Computed properties of LiScCu4 (F-43m)

This crystal was built from MgZrCu4 (F-43m) by replacing Mg by Li, then replacing Zr by Sc.

How was it computed?
We optimised the atoms and lattice with plane-wave r2SCAN in our DFT code, keeping the symmetry. For comparison we relaxed it with the hybrid HSE06 (our DFT code), PBEsol (our DFT code) and the machine-learned potential PET-OMAD-S.

Computing times, on virtual CPUs of a shared AMD EPYC server
Method | k-points | One run
r2SCAN (our DFT code) | 10×10×10 | 45 s on 1 CPU
PBEsol (our DFT code) | 10×10×10 | 30 s on 1 CPU
LAK (VASP) | 10×10×10 | not given
HSE06 (our DFT code) | 8×8×8 | 45 s on 6 CPUs
PET-OMAD-S | n/a | under 1 s on 1 CPU
One run is the wall time to compute the 6-atom cell from scratch, at fixed geometry with those k-points, plus any analysis of its bands, orbitals and charges, which differs between methods.

HSE06 tends to make a metal's bands too wide and its moments too large, so a GGA is often nearer to measurement. The density of states is a broadened average over interpolated bands, and can be 20% or more from the value at the Fermi level itself.

Where are the atoms?
{"space_group": "F-43m (No. 216)", "abc_angstrom": [6.923, 6.923, 6.923], "angles": [90, 90, 90], "sites": [["Li", "4a", 0, 0, 0], ["Cu", "16e", 0.1257, 0.1257, 0.6257], ["Sc", "4c", 0.25, 0.25, 0.25]]}

What is known of its stability?
At 0 K, r2SCAN finds no imaginary vibration at the zone centre.

What does the calculation predict?
Property | r2SCAN | HSE06 | PBEsol | PET-OMAD-S
Formation energy (eV/atom) | −0.174 | −0.142 | −0.172 | −0.174
Volume per atom (Å³) | 13.82 | 14.39 | 13.59 | 13.60
Bulk modulus (GPa) | n/a | 88 | 108 | 100
Density of states at E_F (states/eV per atom) | 0.64 | 0.54 | 0.66 | n/a
Shear modulus (GPa) | n/a | n/a | 41 | 44
Debye temperature from elasticity (K) | n/a | n/a | 358 | 371
Highest phonon at Γ (cm⁻¹) | 339 | 330 | 343 | 329

It has no band gap in r2SCAN. It has none in HSE06 either.